HfTiH2 (Pm)

This crystal was built from ZrTiH2 (Pm; itself made from TiH by substitution) by replacing Zr by Hf.

How was it computed?
VASP relaxed the cell in PBE, with PBE PAW potentials (H, Ti_sv, Hf_pv), a 520 eV cutoff, Gaussian smearing of 0.1 eV. That geometry also served for r2SCAN (Quantum ESPRESSO). A copy was also relaxed with the machine-learned potential SevenNet-l3i5.

Computing times, on virtual CPUs of a shared server
Method | k-points | One run
PBE (VASP) | 6×11×4 | not given
r2SCAN (Quantum ESPRESSO) | 6×11×4 | 6.8 min on 16 CPUs
SevenNet-l3i5 | n/a | 1.4 s on 1 CPU
One run is the wall time to compute the 12-atom cell from scratch, at fixed geometry with those k-points, plus any analysis of its bands, orbitals and charges, which differs between methods.

The density of states is a broadened average over interpolated bands, and can be 20% or more from the value at the Fermi level itself.

Where are the atoms?
The crystal is monoclinic, Pm (No. 6), with a = 5.646 Å, b = 3.115 Å, c = 7.733 Å, β = 94.4°. Its sites are H 1a (0.830, 0, 0.070), 1a (0.503, 0, 0.265), 1a (0.182, 0, 0.421), 1a (0.825, 0, 0.588), 1a (0.497, 0, 0.755), 1a (0.162, 0, 0.900); Ti 1a (0.501, 0, 0.511), 1b (0.333, 1/2, 0.830), 1a (0.828, 0, 0.829); Hf 1b (0.667, 1/2, 0.167), 1a (0.170, 0, 0.160), 1b (0.002, 1/2, 0.504).

What does the calculation predict?
Property | Method and value
Formation energy (eV/atom) | PBE gives −0.357, SevenNet-l3i5 gives −0.424
Volume per atom (Å³) | PBE gives 11.30, SevenNet-l3i5 gives 11.35
Bulk modulus (GPa) | SevenNet-l3i5 gives 136
Density of states within 0.4 eV of E_F (states/eV per atom) | PBE gives 0.57, r2SCAN gives 0.49

It has no band gap in PBE, and the states at the Fermi level are mainly Ti d and Hf d.

What is known of its stability?
At 0 K, SevenNet-l3i5 finds no imaginary vibration in a supercell of 24 atoms.